Relaxed structures: In

Films of In with (001) faces were cut to different thicknesses. Each has the bulk's composition, and bare surfaces. The in-plane lattice was held at the bulk's, and all atoms relaxed.

The (001) surface of In (Fm-3m), 9.6 Å film, relaxed in PBE (GPAW) (doubtful):
4
Lattice="3.3713 0 0 0 3.3713 0 0 0 20.1854" pbc="T T F"
In 1.686 1.686 6.502
In 0 0 8.906
In 1.686 1.686 11.279
In 0 0 13.683

The (001) surface of In (Fm-3m), 14.4 Å film, relaxed in PBE (GPAW):
6
Lattice="3.3713 0 0 0 3.3713 0 0 0 24.9756" pbc="T T F"
In 1.686 1.686 6.597
In 0 0 8.937
In 1.686 1.686 11.269
In 0 0 13.706
In 1.686 1.686 16.039
In 0 0 18.378
